Relaxed structures: MgGa2Te4

In MgGa2Te4, every Ga atom was replaced by Al, Sc or In. Each began in the structure of MgGa2Te4, and the atoms and the lattice relaxed within its symmetry.

MgAl2Te4 (Ama2), relaxed in PBEsol (VASP):
{"group": "Ama2", "cell": {"a": 8.621, "b": 8.648, "c": 11.969}, "sites": [["Al", "4a", 0, 0, 0.9922], ["Al", "4b", 0.25, 0.2329, 0.7488], ["Mg", "4a", 0, 0, 0.5073], ["Te", "4b", 0.25, 0.002, 0.13], ["Te", "4b", 0.25, 0.4742, 0.1443], ["Te", "8c", 0.0115, 0.254, 0.3637]]}

MgSc2Te4 (Ama2), relaxed in PBEsol (VASP):
{"group": "Ama2", "cell": {"a": 8.952, "b": 8.885, "c": 12.404}, "sites": [["Mg", "4a", 0, 0, 0.5111], ["Sc", "4a", 0, 0, 0.9904], ["Sc", "4b", 0.25, 0.2506, 0.7497], ["Te", "4b", 0.25, 0.0186, 0.1263], ["Te", "4b", 0.25, 0.4835, 0.1422], ["Te", "8c", 0.016, 0.2441, 0.3652]]}

MgIn2Te4 (Ama2), relaxed in PBEsol (VASP):
{"group": "Ama2", "cell": {"a": 8.836, "b": 8.795, "c": 12.469}, "sites": [["In", "4a", 0, 0, 0.9945], ["In", "4b", 0.25, 0.2387, 0.7492], ["Mg", "4a", 0, 0, 0.5067], ["Te", "4b", 0.25, 0.0251, 0.1379], ["Te", "4b", 0.25, 0.4694, 0.1364], ["Te", "8c", 0.0255, 0.2445, 0.3627]]}

MgAl2Te4 (Ama2), held on the lattice of MgGa2Te4, relaxed in r2SCAN (VASP):
{"group": "Ama2", "cell": {"a": 8.7, "b": 8.727, "c": 12.059}, "sites": [["Al", "4a", 0, 0, 0.993], ["Al", "4b", 0.25, 0.2326, 0.749], ["Mg", "4a", 0, 0, 0.5063], ["Te", "4b", 0.25, 0.481, 0.1405], ["Te", "4b", 0.25, 0.497, 0.6282], ["Te", "8c", 0.0059, 0.2554, 0.3665]]}

MgAl2Te4 (Ama2), held on the lattice of MgGa2Te4, relaxed in PBEsol (VASP):
{"group": "Ama2", "cell": {"a": 8.577, "b": 8.587, "c": 11.998}, "sites": [["Al", "4a", 0, 0, 0.992], ["Al", "4b", 0.25, 0.2333, 0.7488], ["Mg", "4a", 0, 0, 0.5078], ["Te", "4b", 0.25, 0.0035, 0.1299], ["Te", "4b", 0.25, 0.4727, 0.1448], ["Te", "8c", 0.0127, 0.2533, 0.3634]]}
